Relaxed structures: CdZn3S3Te

In CdZn3S3Te, a fraction x of the S atoms was replaced by Se. Every composition used one cell of 8 atoms with 3 of these sites, and the atoms and the lattice relaxed.

CdZn3S3Te (Cm), relaxed in OFR2 (VASP):
{"group": "Cm", "cell": {"a": 14.887, "b": 3.959, "c": 6.89, "beta": 117.25}, "sites": [["Cd", "2a", 0.4802, 0.5, 0.3352], ["S", "2a", 0.0653, 0, 0.7436], ["S", "2a", 0.2937, 0.5, 0.1201], ["S", "2a", 0.3223, 0, 0.6556], ["Te", "2a", 0.0742, 0.5, 0.233], ["Zn", "2a", 0.0015, 0.5, 0.8187], ["Zn", "2a", 0.2453, 0, 0.9039], ["Zn", "2a", 0.2676, 0.5, 0.44]]}

CdZn3S3Te (Cm), relaxed in r2SCANh (our DFT code):
{"group": "Cm", "cell": {"a": 14.987, "b": 3.987, "c": 6.948, "beta": 117.38}, "sites": [["Cd", "2a", 0.4814, 0.5, 0.3365], ["S", "2a", 0.0647, 0, 0.743], ["S", "2a", 0.295, 0.5, 0.1214], ["S", "2a", 0.3216, 0, 0.6544], ["Te", "2a", 0.0738, 0.5, 0.2325], ["Zn", "2a", 0.0008, 0.5, 0.8186], ["Zn", "2a", 0.245, 0, 0.9049], ["Zn", "2a", 0.2676, 0.5, 0.4387]]}

CdZn3SeS2Te (Cm), relaxed in HSE06 (our DFT code):
{"group": "Cm", "cell": {"a": 15.193, "b": 4.062, "c": 7.095, "beta": 117.62}, "sites": [["Cd", "2a", 0.4888, 0.5, 0.3428], ["S", "2a", 0.0621, 0, 0.7413], ["S", "2a", 0.3202, 0, 0.6545], ["Se", "2a", 0.2967, 0.5, 0.1232], ["Te", "2a", 0.0739, 0.5, 0.2299], ["Zn", "2a", 0.242, 0, 0.8943], ["Zn", "2a", 0.2666, 0.5, 0.4462], ["Zn", "2a", 0.4996, 0, 0.8179]]}

CdZn3SeS2Te (Cm), relaxed in PBEsol (our DFT code):
{"group": "Cm", "cell": {"a": 15.004, "b": 4.011, "c": 6.996, "beta": 117.46}, "sites": [["Cd", "2a", 0.4872, 0.5, 0.3426], ["S", "2a", 0.0625, 0, 0.7427], ["S", "2a", 0.3212, 0, 0.6551], ["Se", "2a", 0.2951, 0.5, 0.1207], ["Te", "2a", 0.0747, 0.5, 0.2316], ["Zn", "2a", 0.0002, 0.5, 0.8187], ["Zn", "2a", 0.2417, 0, 0.891], ["Zn", "2a", 0.2675, 0.5, 0.4476]]}

CdZn3SeS2Te (Cm), relaxed in r2SCAN (our DFT code):
{"group": "Cm", "cell": {"a": 15.133, "b": 4.042, "c": 7.048, "beta": 117.51}, "sites": [["Cd", "2a", 0.4874, 0.5, 0.343], ["S", "2a", 0.0625, 0, 0.7433], ["S", "2a", 0.3211, 0, 0.6543], ["Se", "2a", 0.2956, 0.5, 0.1203], ["Te", "2a", 0.0746, 0.5, 0.232], ["Zn", "2a", 0.0001, 0.5, 0.8195], ["Zn", "2a", 0.2415, 0, 0.8915], ["Zn", "2a", 0.2671, 0.5, 0.4461]]}

CdZn3SeS2Te (Cm), relaxed in OFR2 (VASP):
{"group": "Cm", "cell": {"a": 15.03, "b": 4.012, "c": 6.996, "beta": 117.45}, "sites": [["Cd", "2a", 0.4869, 0.5, 0.3423], ["S", "2a", 0.063, 0, 0.7439], ["S", "2a", 0.3213, 0, 0.6549], ["Se", "2a", 0.2949, 0.5, 0.1202], ["Te", "2a", 0.0747, 0.5, 0.2316], ["Zn", "2a", 0.0003, 0.5, 0.819], ["Zn", "2a", 0.2421, 0, 0.8913], ["Zn", "2a", 0.2668, 0.5, 0.4468]]}

CdZn3SeS2Te (Cm), relaxed in r2SCANh (our DFT code):
{"group": "Cm", "cell": {"a": 15.126, "b": 4.039, "c": 7.047, "beta": 117.54}, "sites": [["Cd", "2a", 0.4877, 0.5, 0.3428], ["S", "2a", 0.0624, 0, 0.7428], ["S", "2a", 0.3209, 0, 0.6543], ["Se", "2a", 0.2959, 0.5, 0.121], ["Te", "2a", 0.0745, 0.5, 0.2317], ["Zn", "2a", 0.0001, 0.5, 0.8193], ["Zn", "2a", 0.2416, 0, 0.8921], ["Zn", "2a", 0.267, 0.5, 0.446]]}

CdZn3Se2STe (Cm), relaxed in HSE06 (our DFT code):
{"group": "Cm", "cell": {"a": 15.427, "b": 4.109, "c": 7.154, "beta": 117.56}, "sites": [["Cd", "2a", 0.4832, 0.5, 0.3293], ["S", "2a", 0.299, 0.5, 0.1291], ["Se", "2a", 0.066, 0, 0.7426], ["Se", "2a", 0.3182, 0, 0.6522], ["Te", "2a", 0.0712, 0.5, 0.2289], ["Zn", "2a", 0.0002, 0.5, 0.8236], ["Zn", "2a", 0.2495, 0, 0.9209], ["Zn", "2a", 0.2628, 0.5, 0.4234]]}

CdZn3Se2STe (Cm), relaxed in PBEsol (our DFT code):
{"group": "Cm", "cell": {"a": 15.25, "b": 4.058, "c": 7.056, "beta": 117.45}, "sites": [["Cd", "2a", 0.4816, 0.5, 0.3285], ["S", "2a", 0.2976, 0.5, 0.1268], ["Se", "2a", 0.0665, 0, 0.7435], ["Se", "2a", 0.3189, 0, 0.6527], ["Te", "2a", 0.0718, 0.5, 0.2305], ["Zn", "2a", 0.0007, 0.5, 0.8244], ["Zn", "2a", 0.2497, 0, 0.9199], ["Zn", "2a", 0.2632, 0.5, 0.4237]]}

CdZn3Se2STe (Cm), relaxed in r2SCAN (our DFT code):
{"group": "Cm", "cell": {"a": 15.365, "b": 4.088, "c": 7.109, "beta": 117.45}, "sites": [["Cd", "2a", 0.4818, 0.5, 0.3289], ["S", "2a", 0.2977, 0.5, 0.1268], ["Se", "2a", 0.0665, 0, 0.7438], ["Se", "2a", 0.3191, 0, 0.6524], ["Te", "2a", 0.0718, 0.5, 0.2303], ["Zn", "2a", 0.0009, 0.5, 0.8249], ["Zn", "2a", 0.2494, 0, 0.9194], ["Zn", "2a", 0.2629, 0.5, 0.4234]]}

CdZn3Se2STe (Cm), relaxed in r2SCANh (our DFT code):
{"group": "Cm", "cell": {"a": 15.355, "b": 4.084, "c": 7.107, "beta": 117.47}, "sites": [["Cd", "2a", 0.4821, 0.5, 0.3289], ["S", "2a", 0.298, 0.5, 0.1273], ["Se", "2a", 0.0664, 0, 0.7434], ["Se", "2a", 0.3189, 0, 0.6525], ["Te", "2a", 0.0717, 0.5, 0.2301], ["Zn", "2a", 0.0008, 0.5, 0.8247], ["Zn", "2a", 0.2493, 0, 0.9195], ["Zn", "2a", 0.2629, 0.5, 0.4236]]}

CdZn3Se3Te (Cm), relaxed in HSE06 (our DFT code):
{"group": "Cm", "cell": {"a": 15.572, "b": 4.163, "c": 7.249, "beta": 117.69}, "sites": [["Cd", "2a", 0.4892, 0.5, 0.335], ["Se", "2a", 0.0638, 0, 0.742], ["Se", "2a", 0.2995, 0.5, 0.1286], ["Se", "2a", 0.3178, 0, 0.6525], ["Te", "2a", 0.0718, 0.5, 0.2279], ["Zn", "2a", 0.2463, 0, 0.9088], ["Zn", "2a", 0.2618, 0.5, 0.4312], ["Zn", "2a", 0.4998, 0, 0.824]]}

CdZn3Se3Te (Cm), relaxed in OFR2 (VASP):
{"group": "Cm", "cell": {"a": 15.408, "b": 4.111, "c": 7.152, "beta": 117.57}, "sites": [["Cd", "2a", 0.4873, 0.5, 0.3336], ["Se", "2a", 0.0644, 0, 0.7434], ["Se", "2a", 0.2977, 0.5, 0.126], ["Se", "2a", 0.319, 0, 0.6534], ["Te", "2a", 0.0727, 0.5, 0.2297], ["Zn", "2a", 0.0008, 0.5, 0.8257], ["Zn", "2a", 0.2462, 0, 0.9059], ["Zn", "2a", 0.2619, 0.5, 0.4323]]}

CdZn3Se3Te (Cm), relaxed in r2SCANh (our DFT code):
{"group": "Cm", "cell": {"a": 15.501, "b": 4.137, "c": 7.203, "beta": 117.63}, "sites": [["Cd", "2a", 0.4882, 0.5, 0.3346], ["Se", "2a", 0.064, 0, 0.7429], ["Se", "2a", 0.2987, 0.5, 0.127], ["Se", "2a", 0.3184, 0, 0.6527], ["Te", "2a", 0.0723, 0.5, 0.229], ["Zn", "2a", 0.0002, 0.5, 0.8251], ["Zn", "2a", 0.246, 0, 0.9073], ["Zn", "2a", 0.262, 0.5, 0.4313]]}
